Relaxed structures: YInSe3

In YInSe3, every In atom was replaced by Ga or Tl. Each began in the structure of YInSe3, and the atoms and the lattice relaxed within its symmetry.

YInSe3 (R3m), relaxed in rev-vdW-DF2 (Quantum ESPRESSO):
{"group": "R3m", "cell": {"a": 4.145, "c": 28.812}, "sites": [["In", "3a", 0, 0, 0.1886], ["Se", "3a", 0, 0, 0.2774], ["Se", "3a", 0, 0, 0.4819], ["Se", "3a", 0, 0, 0.7177], ["Y", "3a", 0, 0, 0.0018]]}

YGaSe3 (R3m), relaxed in r2SCAN+D3(BJ) (VASP):
{"group": "R3m", "cell": {"a": 4.003, "c": 28.4}, "sites": [["Ga", "3a", 0, 0, 0.1893], ["Se", "3a", 0, 0, 0.2719], ["Se", "3a", 0, 0, 0.4881], ["Se", "3a", 0, 0, 0.7186], ["Y", "3a", 0, 0, 0.9997]]}

YTlSe3 (R3m), relaxed in r2SCAN+D3(BJ) (VASP):
{"group": "R3m", "cell": {"a": 4.189, "c": 28.833}, "sites": [["Se", "3a", 0, 0, 0.2791], ["Se", "3a", 0, 0, 0.4802], ["Se", "3a", 0, 0, 0.7176], ["Tl", "3a", 0, 0, 0.1882], ["Y", "3a", 0, 0, 0.0023]]}

YGaSe3 (R3m), held on the lattice of YInSe3, relaxed in rev-vdW-DF2 (Quantum ESPRESSO):
{"group": "R3m", "cell": {"a": 4.145, "c": 28.812}, "sites": [["Ga", "3a", 0, 0, 0.8093], ["Se", "3a", 0, 0, 0.2854], ["Se", "3a", 0, 0, 0.51], ["Se", "3a", 0, 0, 0.7267], ["Y", "3a", 0, 0, 0.0012]]}

YGaSe3 (R3m), held on the lattice of YInSe3, relaxed in r2SCAN+D3(BJ) (VASP):
{"group": "R3m", "cell": {"a": 4.139, "c": 28.943}, "sites": [["Ga", "3a", 0, 0, 0.8089], ["Se", "3a", 0, 0, 0.2863], ["Se", "3a", 0, 0, 0.5084], ["Se", "3a", 0, 0, 0.7274], ["Y", "3a", 0, 0, 0.0017]]}
